Relaxed structures: PtCuSn2

One point defect at a time was put into PtCuSn2: Cu vacancy; Sn vacancy (next to 6 Pt). The perfect cell has 32 atoms. Its lattice was held, and the atoms relaxed.

PtCuSn2 (P-6m2), relaxed in PBEsol (GPAW):
{"group": "P-6m2", "cell": {"a": 4.084, "c": 10.573}, "sites": [["Cu", "2g", 0, 0, 0.3813], ["Pt", "2g", 0, 0, 0.1321], ["Sn", "1e", "2/3", "1/3", 0], ["Sn", "1f", "2/3", "1/3", 0.5], ["Sn", "2h", "1/3", "2/3", 0.2585]]}

A neutral Cu vacancy in PtCuSn2 (P-6m2), 32-atom cell, relaxed in PBEsol (GPAW):
{"group": "P3m1", "cell": {"a": 8.168, "c": 10.573}, "sites": [["Cu", "1a", 0, 0, 0.3807], ["Cu", "3d", 0.0002, 0.5001, 0.6185], ["Cu", "3d", 0.5008, 0.0016, 0.3818], ["Pt", "1a", 0, 0, 0.1318], ["Pt", "1a", 0, 0, 0.8679], ["Pt", "3d", 0.0032, 0.5016, 0.8669], ["Pt", "3d", 0.5012, 0.0023, 0.1321], ["Sn", "1b", "1/3", "2/3", 0.4981], ["Sn", "1b", "1/3", "2/3", 0.9996], ["Sn", "1c", "2/3", "1/3", 0.2645], ["Sn", "1c", "2/3", "1/3", 0.7431], ["Sn", "3d", 0.161, 0.322, 0.7367], ["Sn", "3d", 0.1666, 0.3331, 0.2585], ["Sn", "3d", 0.3208, 0.1604, 0.505], ["Sn", "3d", 0.3336, 0.1668, 0.999]]}

A neutral Sn vacancy (next to 6 Pt) in PtCuSn2 (P-6m2), 32-atom cell, relaxed in PBEsol (GPAW):
{"group": "P-6m2", "cell": {"a": 8.168, "c": 10.573}, "sites": [["Cu", "2i", "2/3", "1/3", 0.3792], ["Cu", "6n", 0.1657, 0.3313, 0.3814], ["Pt", "2i", "2/3", "1/3", 0.1326], ["Pt", "6n", 0.17, 0.34, 0.1307], ["Sn", "1b", 0, 0, 0.5], ["Sn", "2h", "1/3", "2/3", 0.2604], ["Sn", "3j", 0.5006, 0.0012, 0], ["Sn", "3k", 0.5015, 0.0029, 0.5], ["Sn", "6n", 0.3279, 0.1639, 0.2526]]}
